Relaxed structures: Sc2GaAlO6

Biaxial strain was applied to Sc2GaAlO6 in the (0001) plane. Positive strain is tensile. The atoms and the rest of the lattice relaxed, so that the only stress is the imposed one.

Sc2GaAlO6 (P-6m2), unstable to distortion according to a learned potential, relaxed in PW91 (VASP):
{"group": "P-6m2", "cell": {"a": 3.284, "c": 11.75}, "sites": [["Al", "1a", 0, 0, 0], ["Ga", "1d", "1/3", "2/3", 0.5], ["O", "1e", "2/3", "1/3", 0], ["O", "1f", "2/3", "1/3", 0.5], ["O", "2g", 0, 0, 0.159], ["O", "2h", "1/3", "2/3", 0.3304], ["Sc", "2i", "2/3", "1/3", 0.2444]]}

Sc2GaAlO6 (P-6m2), unstable to distortion according to a learned potential, relaxed in r2SCAN (VASP):
{"group": "P-6m2", "cell": {"a": 3.263, "c": 11.652}, "sites": [["Al", "1a", 0, 0, 0], ["Ga", "1d", "1/3", "2/3", 0.5], ["O", "1e", "2/3", "1/3", 0], ["O", "1f", "2/3", "1/3", 0.5], ["O", "2g", 0, 0, 0.1588], ["O", "2h", "1/3", "2/3", 0.3313], ["Sc", "2i", "2/3", "1/3", 0.2447]]}

Sc2GaAlO6 (P-6m2), -1.2% biaxial strain in the (0001) plane, relaxed in PBEsol (Quantum ESPRESSO):
{"group": "P-6m2", "cell": {"a": 3.215, "c": 11.743}, "sites": [["Al", "1a", 0, 0, 0], ["Ga", "1d", "1/3", "2/3", 0.5], ["O", "1e", "2/3", "1/3", 0], ["O", "1f", "2/3", "1/3", 0.5], ["O", "2g", 0, 0, 0.1593], ["O", "2h", "1/3", "2/3", 0.3313], ["Sc", "2i", "2/3", "1/3", 0.245]]}

Sc2GaAlO6 (P-6m2), -1.2% biaxial strain in the (0001) plane, relaxed in PW91 (VASP):
{"group": "P-6m2", "cell": {"a": 3.245, "c": 11.884}, "sites": [["Al", "1a", 0, 0, 0], ["Ga", "1d", "1/3", "2/3", 0.5], ["O", "1e", "2/3", "1/3", 0], ["O", "1f", "2/3", "1/3", 0.5], ["O", "2g", 0, 0, 0.1584], ["O", "2h", "1/3", "2/3", 0.3311], ["Sc", "2i", "2/3", "1/3", 0.2444]]}

Sc2GaAlO6 (P-6m2), -1.2% biaxial strain in the (0001) plane, relaxed in r2SCAN (VASP):
{"group": "P-6m2", "cell": {"a": 3.224, "c": 11.784}, "sites": [["Al", "1a", 0, 0, 0], ["Ga", "1d", "1/3", "2/3", 0.5], ["O", "1e", "2/3", "1/3", 0], ["O", "1f", "2/3", "1/3", 0.5], ["O", "2g", 0, 0, 0.158], ["O", "2h", "1/3", "2/3", 0.3319], ["Sc", "2i", "2/3", "1/3", 0.2446]]}

Sc2GaAlO6 (P-6m2), -2.4% biaxial strain in the (0001) plane, relaxed in PBEsol (Quantum ESPRESSO):
{"group": "P-6m2", "cell": {"a": 3.176, "c": 11.875}, "sites": [["Al", "1a", 0, 0, 0], ["Ga", "1d", "1/3", "2/3", 0.5], ["O", "1e", "2/3", "1/3", 0], ["O", "1f", "2/3", "1/3", 0.5], ["O", "2g", 0, 0, 0.1586], ["O", "2h", "1/3", "2/3", 0.3321], ["Sc", "2i", "2/3", "1/3", 0.245]]}

Sc2GaAlO6 (P-6m2), -2.4% biaxial strain in the (0001) plane, relaxed in PW91 (VASP):
{"group": "P-6m2", "cell": {"a": 3.206, "c": 12.014}, "sites": [["Al", "1a", 0, 0, 0], ["Ga", "1d", "1/3", "2/3", 0.5], ["O", "1e", "2/3", "1/3", 0], ["O", "1f", "2/3", "1/3", 0.5], ["O", "2g", 0, 0, 0.1577], ["O", "2h", "1/3", "2/3", 0.3318], ["Sc", "2i", "2/3", "1/3", 0.2445]]}

Sc2GaAlO6 (P-6m2), -2.4% biaxial strain in the (0001) plane, relaxed in r2SCAN (VASP):
{"group": "P-6m2", "cell": {"a": 3.184, "c": 11.912}, "sites": [["Al", "1a", 0, 0, 0], ["Ga", "1d", "1/3", "2/3", 0.5], ["O", "1e", "2/3", "1/3", 0], ["O", "1f", "2/3", "1/3", 0.5], ["O", "2g", 0, 0, 0.1574], ["O", "2h", "1/3", "2/3", 0.3327], ["Sc", "2i", "2/3", "1/3", 0.2447]]}

Sc2GaAlO6 (P-6m2), -3.6% biaxial strain in the (0001) plane, relaxed in PBEsol (Quantum ESPRESSO):
{"group": "P-6m2", "cell": {"a": 3.137, "c": 12.003}, "sites": [["Al", "1a", 0, 0, 0], ["Ga", "1d", "1/3", "2/3", 0.5], ["O", "1e", "2/3", "1/3", 0], ["O", "1f", "2/3", "1/3", 0.5], ["O", "2g", 0, 0, 0.1579], ["O", "2h", "1/3", "2/3", 0.3328], ["Sc", "2i", "2/3", "1/3", 0.2451]]}

Sc2GaAlO6 (P-6m2), -3.6% biaxial strain in the (0001) plane, relaxed in PW91 (VASP):
{"group": "P-6m2", "cell": {"a": 3.166, "c": 12.14}, "sites": [["Al", "1a", 0, 0, 0], ["Ga", "1d", "1/3", "2/3", 0.5], ["O", "1e", "2/3", "1/3", 0], ["O", "1f", "2/3", "1/3", 0.5], ["O", "2g", 0, 0, 0.1572], ["O", "2h", "1/3", "2/3", 0.3326], ["Sc", "2i", "2/3", "1/3", 0.2446]]}

Sc2GaAlO6 (P-6m2), -3.6% biaxial strain in the (0001) plane, relaxed in r2SCAN (VASP):
{"group": "P-6m2", "cell": {"a": 3.145, "c": 12.037}, "sites": [["Al", "1a", 0, 0, 0], ["Ga", "1d", "1/3", "2/3", 0.5], ["O", "1e", "2/3", "1/3", 0], ["O", "1f", "2/3", "1/3", 0.5], ["O", "2g", 0, 0, 0.1568], ["O", "2h", "1/3", "2/3", 0.3334], ["Sc", "2i", "2/3", "1/3", 0.2448]]}

Sc2GaAlO6 (P-6m2), -3.6% biaxial strain in the (0001) plane, other dimensions held, relaxed in PBEsol (Quantum ESPRESSO):
{"group": "P-6m2", "cell": {"a": 3.137, "c": 11.608}, "sites": [["Al", "1a", 0, 0, 0], ["Ga", "1d", "1/3", "2/3", 0.5], ["O", "1e", "2/3", "1/3", 0], ["O", "1f", "2/3", "1/3", 0.5], ["O", "2g", 0, 0, 0.1587], ["O", "2h", "1/3", "2/3", 0.3322], ["Sc", "2i", "2/3", "1/3", 0.2451]]}

Sc2GaAlO6 (P-6m2), -3.6% biaxial strain in the (0001) plane, other dimensions held, relaxed in PW91 (VASP):
{"group": "P-6m2", "cell": {"a": 3.166, "c": 11.75}, "sites": [["Al", "1a", 0, 0, 0], ["Ga", "1d", "1/3", "2/3", 0.5], ["O", "1e", "2/3", "1/3", 0], ["O", "1f", "2/3", "1/3", 0.5], ["O", "2g", 0, 0, 0.1579], ["O", "2h", "1/3", "2/3", 0.3321], ["Sc", "2i", "2/3", "1/3", 0.2447]]}

Sc2GaAlO6 (P-6m2), -3.6% biaxial strain in the (0001) plane, other dimensions held, relaxed in r2SCAN (VASP):
{"group": "P-6m2", "cell": {"a": 3.145, "c": 11.652}, "sites": [["Al", "1a", 0, 0, 0], ["Ga", "1d", "1/3", "2/3", 0.5], ["O", "1e", "2/3", "1/3", 0], ["O", "1f", "2/3", "1/3", 0.5], ["O", "2g", 0, 0, 0.1575], ["O", "2h", "1/3", "2/3", 0.3328], ["Sc", "2i", "2/3", "1/3", 0.2448]]}
